GeBi3SbSe7 (P3m1)

This crystal was modelled from GeBi3SbTe7 (P3m1; itself made from GeBi4Te7 by substitution) by replacing Te by Se.

How was it computed?
Structure relaxed by rVV10 in our DFT code. Also run on that structure: the hybrid HSE03 (VASP). Relaxed separately: r2SCAN+rVV10 (VASP).

Computing times, on virtual CPUs of a shared Intel Xeon (Granite Rapids) server
Method | k-points | One run
rVV10 (our DFT code) | 7×7×1 | 97 s on 1 CPU
r2SCAN+rVV10 (VASP) | 7×7×1 | not given
HSE03 (VASP) | 4×4×1 | not given
One run is the wall time to compute the 12-atom cell from scratch, at fixed geometry with those k-points, plus any analysis of its bands, orbitals and charges, which differs between methods.

The HSE03 k-mesh misses a band edge, which was reached by a step of 0.37 eV along the rVV10 bands. Spin-orbit coupling is left out of the properties listed below, though the crystal holds Bi. The geometry comes from the rVV10 functional, which tends to make lattice constants too large, by up to about 3%. A review of the runs doubts the band gap from HSE03 (VASP), as the step to a band edge, which was taken from another method's bands, may not hold here.

Where are the atoms?
The crystal is trigonal, P3m1 (No. 156), with a = 4.182 Å, c = 22.595 Å. Its sites are Ge 1a (0, 0, 0.9994); Sb 1b (1/3, 2/3, 0.5869); Se 1c (2/3, 1/3, 0.9284), 1a (0, 0, 0.5032), 1a (0, 0, 0.7688), 1a (0, 0, 0.2298), 1b (1/3, 2/3, 0.0700), 1b (1/3, 2/3, 0.3442), 1c (2/3, 1/3, 0.6550); Bi 1b (1/3, 2/3, 0.8400), 1c (2/3, 1/3, 0.4157), 1c (2/3, 1/3, 0.1587).

What is known of its stability?
At 0 K, rVV10 finds a vibration that is very soft or unstable.

What does the calculation predict?
Method | Band gap (eV) | Formation energy (eV/atom) | Volume per atom (Å³) | Harmonic-mean electron mass (m_e)
rVV10 | 0.16 | −0.334 | 28.51 | n/a
HSE03 | 0.40 | n/a | n/a | n/a
r2SCAN+rVV10 | 0.50 | −0.359 | 27.47 | 0.168

The rVV10 gap is so narrow that the bands may be crossed or inverted.